Computed properties of Hf2WN3 (Immm)

This crystal was modelled from Hf2NbN3 (Immm; itself made from HfN by substitution) by replacing Nb by W.

r2SCAN: meta-GGA DFT (our DFT code), gave the structure
HSE06: hybrid DFT (our DFT code), relaxed for itself
PBEsol: plane-wave DFT (our DFT code), relaxed for itself
PET-MAD-S 1.6: machine-learned potential, relaxed for itself

Computing times, on virtual CPUs of a shared AMD EPYC server
Method | k-points | One run
r2SCAN (our DFT code) | 12×12×12 | 96 s on 1 CPU
r2SCAN (VASP) | 12×12×12 | not given
PBEsol (our DFT code) | 12×12×12 | 53 s on 1 CPU
HLE17 (VASP) | 12×12×12 | not given
r2SCAN+SOC (our DFT code) | 12×12×12 | 2 min on 2 CPUs
HSE03+SOC (our DFT code) | 10×10×10 | 2.4 min on 16 CPUs
HSE06 (our DFT code) | 10×10×10 | 39 s on 8 CPUs
PET-MAD-S 1.6 | n/a | 1 s on 1 CPU
One run is the wall time to compute the 6-atom cell from scratch, at fixed geometry with those k-points, plus any analysis of its bands, orbitals and charges, which differs between methods.

A machine-learned potential finds that this structure, once disturbed, distorts and gains at least 30 meV per atom. HSE06 tends to make a metal's bands too wide and its moments too large, so a GGA is often nearer to measurement. The density of states is a broadened average over interpolated bands, and can be 20% or more from the value at the Fermi level itself.

Orthorhombic, Immm (No. 71), with a = 3.127 Å, b = 4.462 Å, c = 9.555 Å
N 4j (1/2, 0, 0.172), 2d (0, 1/2, 0)
W 2a (0, 0, 0)
Hf 4i (0, 0, 0.342)

At 0 K, r2SCAN finds it unstable, with imaginary vibration at the zone centre (down to 116i cm⁻¹).

Formation energy (eV/atom): r2SCAN gives −1.233, HSE06 gives −1.121, PBEsol gives −1.264, PET-MAD-S 1.6 gives −1.231
Volume per atom (Å³): r2SCAN gives 11.11, HSE06 gives 11.03, PBEsol gives 10.90, PET-MAD-S 1.6 gives 11.05
Bulk modulus (GPa): PBEsol gives 310
Density of states at E_F (states/eV per atom): r2SCAN gives 0.31, HSE06 gives 0.24, PBEsol gives 0.36
Shear modulus (GPa): PBEsol gives 86
Debye temperature from elasticity (K): PBEsol gives 365
Highest phonon at Γ (cm⁻¹): r2SCAN gives 546, HSE06 gives 569, PBEsol gives 560, PET-MAD-S 1.6 gives 514

It has no band gap in r2SCAN, and the states at the Fermi level are mainly W d and Hf d. It has none in HSE03+SOC or HSE06 either.